Relaxed structures: RbIO3

In RbIO3, every Rb atom was replaced by Cs or Tl. Each began in the structure of RbIO3, and the atoms and the lattice relaxed within its symmetry.

RbIO3 (R3m), relaxed in HSE06 (VASP) (doubtful: two programs disagree under PBEsol):
{"group": "R3m", "cell": {"a": 6.435, "c": 7.97}, "sites": [["I", "3a", 0, 0, 0.4842], ["O", "9b", 0.0483, 0.5242, 0.0451], ["Rb", "3a", 0, 0, 0.9938]]}

RbIO3 (R3m), relaxed in LDA (SIESTA):
{"group": "R3m", "cell": {"a": 6.111, "c": 7.622}, "sites": [["I", "3a", 0, 0, 0.4931], ["O", "9b", 0.0185, 0.5092, 0.0384], ["Rb", "3a", 0, 0, 0.0051]]}

CsIO3 (R3m), relaxed in HSE06 (VASP) (doubtful: two programs disagree under PBEsol):
{"group": "R3m", "cell": {"a": 6.669, "c": 8.216}, "sites": [["Cs", "3a", 0, 0, 0.9958], ["I", "3a", 0, 0, 0.4797], ["O", "9b", 0.0574, 0.5287, 0.0459]]}

CsIO3 (R3m), relaxed in LDA (SIESTA):
{"group": "R3m", "cell": {"a": 6.316, "c": 7.754}, "sites": [["Cs", "3a", 0, 0, 0.0074], ["I", "3a", 0, 0, 0.4886], ["O", "9b", 0.0282, 0.5141, 0.0391]]}

TlIO3 (R3m), relaxed in HSE06 (VASP) (doubtful: two programs disagree under PBEsol):
{"group": "R3m", "cell": {"a": 6.365, "c": 8.19}, "sites": [["I", "3a", 0, 0, 0.4866], ["O", "9b", 0.0436, 0.5218, 0.052], ["Tl", "3a", 0, 0, 0.9708]]}

TlIO3 (R3m), relaxed in PBEsol (VASP) (doubtful: two programs disagree under PBEsol):
{"group": "R3m", "cell": {"a": 6.208, "c": 7.865}, "sites": [["I", "3a", 0, 0, 0.4904], ["O", "9b", 0.0321, 0.5161, 0.0461], ["Tl", "3a", 0, 0, 0.9845]]}

TlIO3 (R3m), relaxed in r2SCAN (VASP) (doubtful: two programs disagree under PBEsol):
{"group": "R3m", "cell": {"a": 6.303, "c": 7.996}, "sites": [["I", "3a", 0, 0, 0.4883], ["O", "9b", 0.039, 0.5195, 0.0483], ["Tl", "3a", 0, 0, 0.9803]]}

TlIO3 (R3m), relaxed in LDA (SIESTA):
{"group": "R3m", "cell": {"a": 6.089, "c": 7.695}, "sites": [["I", "3a", 0, 0, 0.4934], ["O", "9b", 0.0144, 0.5072, 0.0425], ["Tl", "3a", 0, 0, 0.9924]]}

CsIO3 (R3m), held on the lattice of RbIO3, relaxed in HSE06 (VASP) (doubtful: two programs disagree under PBEsol):
{"group": "R3m", "cell": {"a": 6.434, "c": 7.969}, "sites": [["Cs", "3a", 0, 0, 0.0002], ["I", "3a", 0, 0, 0.4831], ["O", "9b", 0.0493, 0.5246, 0.0434]]}

CsIO3 (R3m), held on the lattice of RbIO3, relaxed in PBEsol (VASP) (doubtful: two programs disagree under PBEsol):
{"group": "R3m", "cell": {"a": 6.299, "c": 7.796}, "sites": [["Cs", "3a", 0, 0, 0.005], ["I", "3a", 0, 0, 0.4871], ["O", "9b", 0.0389, 0.5195, 0.0404]]}

CsIO3 (R3m), held on the lattice of RbIO3, relaxed in r2SCAN (VASP) (doubtful: two programs disagree under PBEsol):
{"group": "R3m", "cell": {"a": 6.391, "c": 7.871}, "sites": [["Cs", "3a", 0, 0, 0.0027], ["I", "3a", 0, 0, 0.4854], ["O", "9b", 0.0456, 0.5228, 0.0418]]}

CsIO3 (R3m), held on the lattice of RbIO3, relaxed in LDA (SIESTA):
{"group": "R3m", "cell": {"a": 6.113, "c": 7.623}, "sites": [["Cs", "3a", 0, 0, 0.0106], ["I", "3a", 0, 0, 0.4926], ["O", "9b", 0.0202, 0.5101, 0.0367]]}
